Relaxed structures: WMoTe4

Biaxial strain was applied to WMoTe4 in the (100) plane. Positive strain is tensile. Indices refer to the conventional cell of the ordered crystal (Cm). On the hexagonal axes of the simpler crystal in which Mo and W aren't told apart, (100) is of the type {0001}. The atoms and the rest of the lattice relaxed, so that the only stress is the imposed one.

WMoTe4 (Cm), -1% biaxial strain in the (100) plane, relaxed in rev-vdW-DF2 (Quantum ESPRESSO):
{"group": "Cm", "cell": {"a": 14.37, "b": 3.521, "c": 6.099, "beta": 98.15}, "sites": [["Mo", "2a", 0.499, 0.5, 0.9989], ["Te", "2a", 0.1276, 0, 0.3753], ["Te", "2a", 0.1277, 0.5, 0.8766], ["Te", "2a", 0.3701, 0, 0.7905], ["Te", "2a", 0.3705, 0.5, 0.2895], ["W", "2a", 0.4991, 0, 0.5006]]}

WMoTe4 (Cm), +1% biaxial strain in the (100) plane, relaxed in rev-vdW-DF2 (Quantum ESPRESSO):
{"group": "Cm", "cell": {"a": 14.166, "b": 3.592, "c": 6.222, "beta": 98.44}, "sites": [["Mo", "2a", 0.499, 0.5, 0.9989], ["Te", "2a", 0.1275, 0, 0.3755], ["Te", "2a", 0.1276, 0.5, 0.8764], ["Te", "2a", 0.3702, 0, 0.7903], ["Te", "2a", 0.3706, 0.5, 0.2897], ["W", "2a", 0.4991, 0, 0.5005]]}

WMoTe4 (Cm), +2% biaxial strain in the (100) plane, relaxed in rev-vdW-DF2 (Quantum ESPRESSO):
{"group": "Cm", "cell": {"a": 14.06, "b": 3.627, "c": 6.284, "beta": 98.58}, "sites": [["Mo", "2a", 0.001, 0, 0.0011], ["Te", "2a", 0.1295, 0, 0.7101], ["Te", "2a", 0.1299, 0.5, 0.2098], ["Te", "2a", 0.3724, 0, 0.1238], ["Te", "2a", 0.3725, 0.5, 0.6244], ["W", "2a", 0.0009, 0.5, 0.4994]]}

WMoTe4 (Cm), +2% biaxial strain in the (100) plane, other dimensions held, relaxed in rev-vdW-DF2 (Quantum ESPRESSO):
{"group": "Cm", "cell": {"a": 14.274, "b": 3.627, "c": 6.284, "beta": 98.46}, "sites": [["Mo", "2a", 0.001, 0, 0.001], ["Te", "2a", 0.1277, 0, 0.7095], ["Te", "2a", 0.1281, 0.5, 0.2093], ["Te", "2a", 0.3742, 0, 0.1244], ["Te", "2a", 0.3742, 0.5, 0.625], ["W", "2a", 0.0009, 0.5, 0.4995]]}
